Relaxed structures: Sn2Ge3Si3

One point defect at a time was put into Sn2Ge3Si3: Sn-on-Si antisite (next to 1 Ge and 3 Sn); Ge-on-Sn antisite (site 1 of 2); Si interstitial. The perfect cell has 32 atoms. Its lattice was held, and the atoms relaxed.

Sn2Ge3Si3 (Pm), relaxed in r2SCAN:
{"group": "Pm", "cell": {"a": 6.785, "b": 4.088, "c": 7.085, "beta": 90.02}, "sites": [["Ge", "1a", 0.4333, 0, 0.1624], ["Ge", "1b", 0.0843, 0.5, 0.6682], ["Ge", "1b", 0.5486, 0.5, 0.3373], ["Si", "1a", 0.0771, 0, 0.1652], ["Si", "1a", 0.5465, 0, 0.8295], ["Si", "1b", 0.4393, 0.5, 0.6707], ["Sn", "1a", 0.9317, 0, 0.8351], ["Sn", "1b", 0.9393, 0.5, 0.3316]]}

Sn2Ge3Si3 (Pm), relaxed in PBE:
{"group": "Pm", "cell": {"a": 6.849, "b": 4.131, "c": 7.164, "beta": 90.0}, "sites": [["Ge", "1a", 0.5671, 0, 0.1617], ["Ge", "1b", 0.452, 0.5, 0.338], ["Ge", "1b", 0.9149, 0.5, 0.6684], ["Si", "1a", 0.454, 0, 0.829], ["Si", "1a", 0.9235, 0, 0.1647], ["Si", "1b", 0.5596, 0.5, 0.6716], ["Sn", "1a", 0.0689, 0, 0.8354], ["Sn", "1b", 0.06, 0.5, 0.3313]]}

A neutral Sn-on-Si antisite (next to 1 Ge and 3 Sn) in Sn2Ge3Si3 (Pm), 32-atom cell, relaxed in r2SCAN:
32
Lattice="-6.7862 0 7.0858 6.7842 0 7.0838 -6.7852 8.1765 0.001" pbc="T T T"
Si -3.702 4.092 1.206
Sn 0.533 0 1.322
Si -2.973 2.043 2.319
Si -2.973 6.122 2.346
Ge -0.572 2.06 2.38
Ge -3.676 2.064 4.683
Ge -3.771 6.118 4.691
Sn 0.375 2.053 4.764
Sn -6.41 6.124 4.765
Ge -2.951 0 5.938
Si -0.535 0 5.928
Ge 3.673 0 5.934
Si -7.314 4.078 5.917
Ge -2.934 4.106 5.937
Si -0.529 4.098 5.917
Sn -6.308 4.058 8.23
Sn 0.477 4.118 8.229
Si -3.668 0 8.319
Sn 0.432 0 8.275
Si 3.034 0 8.307
Si -3.703 4.085 8.291
Si -2.974 2.054 9.431
Ge -0.575 2.082 9.396
Ge -7.36 6.094 9.397
Si -2.974 6.134 9.404
Ge -0.573 6.116 9.464
Sn 0.487 2.163 11.727
Sn -6.299 6.014 11.728
Ge -3.772 2.059 11.776
Ge -3.677 6.113 11.767
Sn -0.523 0 12.998
Ge -2.935 4.071 13.021

A neutral Sn-on-Si antisite (next to 1 Ge and 3 Sn) in Sn2Ge3Si3 (Pm), 32-atom cell, relaxed in PBE:
32
Lattice="-6.8484 0 7.1637 6.8487 0 7.1639 -6.8486 8.2614 -0.0001" pbc="T T T"
Si -3.731 4.135 1.223
Sn 0.546 0 1.341
Si -3.008 2.064 2.337
Ge -0.584 2.082 2.404
Si -3.008 6.185 2.366
Ge -3.702 2.086 4.729
Ge -3.805 6.18 4.738
Sn 0.372 2.075 4.82
Sn -6.477 6.187 4.82
Ge -2.976 0 6.01
Si -0.536 0 5.999
Ge 3.705 0 6.005
Si -7.378 4.119 5.987
Ge -2.957 4.15 6.008
Si -0.529 4.143 5.987
Sn -6.36 4.1 8.319
Sn 0.489 4.162 8.319
Si -3.695 0 8.417
Sn 0.44 0 8.367
Si 3.064 0 8.404
Si -3.731 4.127 8.387
Si -3.008 2.076 9.53
Ge -0.586 2.106 9.498
Ge -7.434 6.155 9.498
Si -3.008 6.198 9.5
Ge -0.584 6.179 9.568
Ge -3.805 2.081 11.901
Sn 0.493 2.189 11.856
Sn -6.355 6.073 11.856
Ge -3.702 6.175 11.892
Sn -0.522 0 13.147
Ge -2.957 4.112 13.172

A neutral Ge-on-Sn antisite (site 1 of 2) in Sn2Ge3Si3 (Pm), 32-atom cell, relaxed in r2SCAN:
32
Lattice="-6.7862 0 7.0858 6.7842 0 7.0838 -6.7852 8.1765 0.001" pbc="T T T"
Sn 0.462 0.012 1.191
Si -3.701 4.08 1.221
Si -2.976 6.137 2.331
Si -2.944 2.044 2.356
Ge -0.513 2.044 2.476
Ge -3.73 2.044 4.696
Ge 0.395 2.044 4.737
Sn -6.377 6.137 4.738
Ge -3.714 6.118 4.698
Si -0.459 0.105 5.843
Si -0.459 3.984 5.843
Ge -2.897 0.02 5.921
Ge 3.805 0.009 5.933
Si -7.338 4.085 5.935
Ge -2.897 4.068 5.921
Sn 0.462 0.035 8.226
Sn 0.462 4.054 8.226
Si -3.703 0 8.277
Si 3.083 0.008 8.305
Sn -6.324 4.076 8.277
Si -3.703 4.089 8.277
Si -3.024 2.044 9.427
Si -2.977 6.128 9.415
Ge -0.563 6.109 9.416
Ge -7.348 6.155 9.417
Ge -0.606 2.044 9.454
Ge -3.858 2.044 11.783
Sn 0.4 2.044 11.829
Sn -6.378 6.128 11.822
Ge -3.715 6.147 11.782
Si -0.553 0.003 13.019
Ge -2.982 4.079 13.018

A neutral Ge-on-Sn antisite (site 1 of 2) in Sn2Ge3Si3 (Pm), 32-atom cell, relaxed in PBE:
32
Lattice="-6.8484 0 7.1637 6.8487 0 7.1639 -6.8486 8.2614 -0.0001" pbc="T T T"
Sn 0.47 0.012 1.202
Si -3.732 4.123 1.237
Si -2.978 2.065 2.376
Si -3.011 6.201 2.35
Ge -0.524 2.065 2.5
Ge -3.761 2.065 4.743
Ge -3.745 6.182 4.745
Ge 0.396 2.065 4.793
Sn -6.441 6.201 4.791
Si -0.459 0.105 5.912
Si -0.459 4.026 5.912
Ge -2.92 0.02 5.991
Ge 3.844 0.009 6.005
Si -7.401 4.128 6.003
Ge -2.92 4.11 5.991
Sn 0.471 0.035 8.316
Sn 0.471 4.095 8.316
Si -3.733 0 8.372
Si 3.117 0.008 8.401
Sn -6.378 4.118 8.365
Si -3.733 4.131 8.372
Si -3.058 2.065 9.526
Ge -7.421 6.219 9.519
Si -3.011 6.191 9.514
Ge -0.572 6.173 9.52
Ge -0.616 2.065 9.558
Ge -3.887 2.065 11.91
Ge -3.744 6.21 11.909
Sn 0.401 2.065 11.963
Sn -6.441 6.192 11.955
Si -0.552 0.002 13.167
Ge -3.004 4.122 13.168

A neutral Si interstitial in Sn2Ge3Si3 (Pm), 32-atom cell, relaxed in r2SCAN:
33
Lattice="-6.7862 0 7.0858 6.7842 0 7.0838 -6.7852 8.1765 0.001" pbc="T T T"
Sn -6.449 8.16 1.137
Si -3.74 4.268 1.255
Ge -0.672 2.068 2.304
Si -3.065 2.287 2.27
Si -2.988 6.254 2.315
Ge -3.766 2.065 4.614
Sn 0.37 2.058 4.663
Ge -3.718 6.182 4.673
Sn -6.353 6.161 4.771
Si -0.592 0.033 5.85
Ge 3.846 0.119 5.753
Si -0.562 4.104 5.839
Si -7.35 4.103 5.881
Ge -2.967 4.103 5.859
Ge -9.794 8.171 5.868
Si 3.031 0.473 7.998
Sn 0.459 0.065 8.167
Si -3.783 3.946 8.163
Sn -6.371 4.079 8.208
Sn 0.455 4.07 8.157
Si -3.789 0.011 8.262
Si -3.047 2.021 9.315
Ge -0.637 2.06 9.375
Ge -7.345 6.179 9.354
Ge -0.591 6.012 9.507
Si -2.942 5.47 9.711
Si -2.518 7.705 9.711
Ge -3.762 2.126 11.661
Sn 0.377 2.085 11.757
Sn -6.405 6.142 11.751
Ge -3.766 5.996 11.914
Si -0.542 0.026 12.921
Ge -2.971 4.043 13.126

A neutral Si interstitial in Sn2Ge3Si3 (Pm), 32-atom cell, relaxed in PBE:
33
Lattice="-6.8484 0 7.1637 6.8487 0 7.1639 -6.8486 8.2614 -0.0001" pbc="T T T"
Sn -6.508 8.229 1.151
Si -3.77 4.33 1.264
Ge -0.695 2.072 2.331
Si -3.109 2.325 2.274
Si -3.023 6.33 2.336
Ge -3.794 2.086 4.646
Sn 0.372 2.08 4.715
Ge -3.741 6.252 4.723
Sn -6.408 6.224 4.833
Ge 3.887 0.125 5.835
Si -0.594 0.034 5.913
Si -7.409 4.145 5.948
Ge -2.994 4.14 5.924
Si -0.565 4.145 5.903
Ge -9.884 8.257 5.928
Si 3.069 0.471 8.113
Sn 0.468 4.104 8.239
Sn 0.468 0.069 8.252
Si -3.817 3.985 8.256
Sn -6.432 4.109 8.303
Si -3.821 0.016 8.354
Si -3.083 2.044 9.413
Ge -7.42 6.244 9.447
Ge -0.649 2.081 9.48
Ge -0.594 6.056 9.623
Si -2.97 5.527 9.806
Si -2.531 7.795 9.858
Ge -3.79 2.152 11.787
Sn 0.381 2.105 11.89
Sn -6.477 6.207 11.878
Ge -3.804 6.062 12.028
Si -0.54 0.026 13.072
Ge -2.989 4.094 13.269
